Computed properties of TiV3 (P4/mmm)

This crystal was modelled from TiTa3 (P4/mmm) by replacing Ta by V.

The geometry is from PBEsol (our DFT code, 420 eV cutoff) under symmetry constraints. Values from the machine-learned potential MACE-MPA-0 follow a separate relaxation.

Computing times, on virtual CPUs of a shared AMD EPYC server
Method | k-points | One run
PBEsol (our DFT code) | 8×8×11 | 16 s on 1 CPU
r2SCAN (our DFT code) | 8×8×11 | 20 s on 1 CPU
HSE06 (our DFT code) | 7×7×9 | 56 s on 2 CPUs
N12-SX (VASP) | 8×8×10 | not given
MACE-MPA-0 | n/a | under 1 s on 1 CPU
One run is the wall time to compute the 4-atom cell from scratch, at fixed geometry with those k-points, plus any analysis of its bands, orbitals and charges, which differs between methods. N12-SX (VASP) takes its exact exchange from every second k-point along each axis.

The plasma energy is the unscreened one, from the bands' slopes on the Fermi surface, which was sampled on a fine grid of its own, and not on the k-mesh. It is not the plasmon's energy, which is shifted by transitions between bands. Among metals that have been measured, Drude fits to optical data mostly come within 10% of such values for simple and noble metals. They are up to about 40% lower for transition metals and their compounds, and lower still for strongly correlated ones. The mean over directions is a root mean square. The product ρλ of resistivity and mean free path follows from the Fermi surface alone, which was sampled on a fine grid of its own, and not on the k-mesh. It assumes one mean free path λ for all electrons, and gives neither ρ nor λ by itself. The smaller it is, the less resistivity a thin film's or wire's surfaces add. As a guide to real films it is rough: among metals that have been measured, fits to resistivity against thickness match it for some, and are larger for most, at times tenfold. The mean over directions is a harmonic one.

data_TiV3
_symmetry_space_group_name_H-M 'P4/mmm'
_symmetry_Int_Tables_number 123
_cell_length_a 4.274
_cell_length_b 4.274
_cell_length_c 3.01
_cell_angle_alpha 90
_cell_angle_beta 90
_cell_angle_gamma 90
loop_
_atom_site_label
_atom_site_fract_x
_atom_site_fract_y
_atom_site_fract_z
Ti1 0 0 0
V1 0.5 0.5 0
V2 0 0.5 0.5

Formation energy (eV/atom): PBEsol gives 0.080, MACE-MPA-0 gives 0.079
Volume per atom (Å³): PBEsol gives 13.75, MACE-MPA-0 gives 14.04
Drude plasma energy (mean over directions), in eV: PBEsol gives 7.40
Resistivity times mean free path, ρλ (mean over directions), in 10⁻¹⁶ Ω m²: PBEsol gives 3.72

It has no band gap in PBEsol, and the states at the Fermi level are mainly V d. It has none in HSE06 or N12-SX either.

At 0 K, PBEsol finds an imaginary vibration in a supercell of 144 atoms, which may only come from too few k-points, though PBEsol in the program GPAW finds no imaginary vibration at the zone centre. In PBEsol it is unstable against its elements.